Relaxed structures: IrPTe

In IrPTe, one P atom in 8 was replaced by C or Sb. All runs used one cell of 24 atoms, in which the atoms and the lattice relaxed.

C substituting for P in IrPTe (P21/c), 1 in 8, relaxed in r2SCAN (VASP):
24
Lattice="4.7408 -0.0025 5.9572 -1.5394 6.0472 6.026 -1.5125 -6.0244 6.0096" pbc="T T T"
Te 1.024 -0.611 4.028
Ir 0.249 2.804 4.473
C -0.438 0.815 5.134
P 3.701 -0.768 6.788
Te 0.382 -2.272 6.927
Te 0.362 3.751 6.962
Ir -0.514 0.165 7.346
Ir -0.476 -5.891 7.462
Ir 2.935 -2.868 7.522
Te 2.067 0.737 8.036
P -1.249 -3.788 8.2
P -1.261 2.26 8.18
P 2.971 -2.231 9.802
P 2.927 3.778 9.818
Te -0.347 -0.751 9.926
Ir -1.248 2.886 10.469
Ir 2.161 5.905 10.547
Ir 2.282 -0.103 10.583
Te 1.314 -3.747 11.042
Te 1.318 2.29 11.053
P -1.99 0.768 11.192
P 2.157 -0.768 12.819
Ir 1.413 -2.871 13.539
Te 0.527 0.751 14.065

C substituting for P in IrPTe (P21/c), 1 in 8, relaxed in PBEsol (VASP):
24
Lattice="4.719 -0.0033 5.9348 -1.5192 6.0201 5.9922 -1.486 -5.9921 5.9722" pbc="T T T"
Te 1.026 -0.606 4.014
Ir 0.247 2.774 4.465
C -0.442 0.826 5.134
P 3.695 -0.773 6.749
Te 0.398 -2.255 6.89
Te 0.378 3.742 6.927
Ir -0.49 0.18 7.29
Ir -0.454 -5.856 7.423
Ir 2.931 -2.848 7.482
Te 2.063 0.738 7.996
P -1.242 2.243 8.141
P -1.231 -3.778 8.166
P 2.98 -2.206 9.743
P 2.932 3.77 9.764
Te -0.313 -0.754 9.867
Ir -1.218 2.869 10.413
Ir 2.297 -0.098 10.524
Ir 2.164 5.871 10.49
Te 1.325 -3.73 10.983
Te 1.321 2.277 10.996
P -1.955 0.772 11.135
P 2.173 -0.767 12.744
Ir 1.434 -2.848 13.465
Te 0.548 0.755 13.989

Sb substituting for P in IrPTe (P21/c), 1 in 8, relaxed in r2SCAN (VASP):
24
Lattice="4.8484 0.002 6.1013 -1.4834 6.0892 6.1039 -1.5404 -6.1444 6.1453" pbc="T T T"
Te 1.313 -0.873 3.928
Ir 0.37 3.027 4.473
Sb -0.422 0.756 5.268
P 3.808 -0.784 6.933
Te 0.453 3.787 7.05
Te 0.419 -2.334 7.097
Ir -0.483 -5.997 7.608
Ir 3.021 -2.938 7.704
Ir -0.474 0.085 7.716
Te 2.124 0.715 8.224
P -1.238 -3.84 8.356
P -1.233 2.237 8.367
P 3.03 -2.311 10.004
P 3.097 3.831 9.968
Te -0.354 -0.725 10.189
Ir 2.176 -0.219 10.739
Ir -1.202 2.874 10.651
Ir 2.318 5.949 10.724
Te 1.379 -3.824 11.272
Te 1.397 2.276 11.265
P -2.009 0.756 11.435
P 2.277 -0.827 13.077
Ir 1.495 -2.966 13.83
Te 0.634 0.706 14.328

Sb substituting for P in IrPTe (P21/c), 1 in 8, relaxed in PBEsol (VASP):
24
Lattice="4.8307 0.0027 6.0841 -1.4533 6.0549 6.0678 -1.5135 -6.1124 6.1104" pbc="T T T"
Te 1.328 -0.88 3.905
Ir 0.385 3.01 4.45
Sb -0.402 0.753 5.244
P 3.808 -0.788 6.9
Te 0.475 3.767 7.013
Te 0.443 -2.318 7.06
Ir -0.461 -5.96 7.574
Ir 3.02 -2.916 7.669
Ir -0.451 0.085 7.683
Te 2.125 0.714 8.19
P -1.215 -3.829 8.319
P -1.208 2.216 8.329
P 3.111 3.817 9.916
P 3.044 -2.29 9.953
Te -0.32 -0.72 10.14
Ir -1.162 2.854 10.599
Ir 2.19 -0.225 10.69
Ir 2.334 5.913 10.674
Te 1.394 -3.807 11.22
Te 1.414 2.259 11.212
P -1.973 0.764 11.384
P 2.306 -0.834 13.007
Ir 1.52 -2.949 13.759
Te 0.663 0.706 14.258
